Crystal record: Hf5TiZr2O2 (I4/mmm)

This crystal was modelled from Hf3ZrO (Pm-3m) by replacing 16.7% of the Hf by Ti in an ordered pattern.

r2SCAN: meta-GGA DFT (VASP), gave the structure
HSE06: hybrid DFT (VASP), at the r2SCAN geometry
PBEsol: plane-wave DFT (Quantum ESPRESSO), relaxed for itself
MACE-MPA-0: machine-learned potential, relaxed for itself

Computing times, on virtual CPUs of a shared Intel Xeon server
Method | k-points | One run
r2SCAN (VASP) | 7×7×7 | not given
r2SCAN (GPAW) | 7×7×7 | 17 min on 8 CPUs
PBEsol (Quantum ESPRESSO) | 7×7×7 | not given
LAK (VASP) | 7×7×7 | not given
TM (VASP) | 7×7×7 | not given
HSE06 (VASP) | 6×6×6 | not given
MACE-MPA-0 | n/a | under 1 s on 1 CPU
PBEsol+DMFT (w2dynamics) | 8×8×8 | not given
One run is the wall time to compute the 10-atom cell from scratch, at fixed geometry with those k-points, plus any analysis of its bands, orbitals and charges, which differs between methods. HSE06 (VASP) takes its exact exchange from every second k-point along each axis. DMFT's k-points and times are for primitive cells, which can have fewer atoms, and one run covers its bands and all the iterations of its loop.

HSE06 tends to make a metal's bands too wide and its moments too large, so a GGA is often nearer to measurement. The density of states is a broadened average over interpolated bands, and can be 20% or more from the value at the Fermi level itself.

The crystal is tetragonal (I4/mmm). Its primitive cell in extended XYZ format, in Å:
10
Lattice="4.3899 0 4.4938 0 4.4938 4.4938 -4.3899 0 4.4938" pbc="T T T"
O -2.236 2.247 6.741
O 2.236 2.247 6.741
Zr 0 0 0
Zr 0 0 4.494
Ti 0 2.247 2.247
Hf 0 2.247 6.741
Hf 2.195 0 2.247
Hf -2.195 0 2.247
Hf -2.195 2.247 4.494
Hf 2.195 2.247 4.494

At 0 K, MACE-MPA-0 finds it unstable, with imaginary vibration at the zone centre (down to 34i cm⁻¹). Its r2SCAN energy of mixing from Hf3ZrO and Ti3ZrO in the Pm-3m structure is +9 meV/atom.

Method | Formation energy (eV/atom) | Volume per atom (Å³) | Bulk modulus (GPa) | Density of states within 0.4 eV of E_F (states/eV per atom)
r2SCAN | −1.144 | 17.73 | n/a | 0.72
HSE06 | n/a | n/a | n/a | 0.53
PBEsol | −1.119 | 17.27 | n/a | 0.81
MACE-MPA-0 | −1.089 | 17.65 | 123 | n/a

It has no band gap in r2SCAN, and the states at the Fermi level are mainly Hf d and Zr d. It has none in HSE06 either. Dynamical mean-field theory (PBEsol+DMFT in w2dynamics; U = 4.6 eV and J = 0.57 eV on Ti d; a static U of 8 eV on O p) describes the paramagnet at 600 K. Such results depend on U and J, and some true Mott insulators stay metals. The paramagnet is a Fermi liquid. It has a mass enhancement of 1.0 and no large unscreened d moment.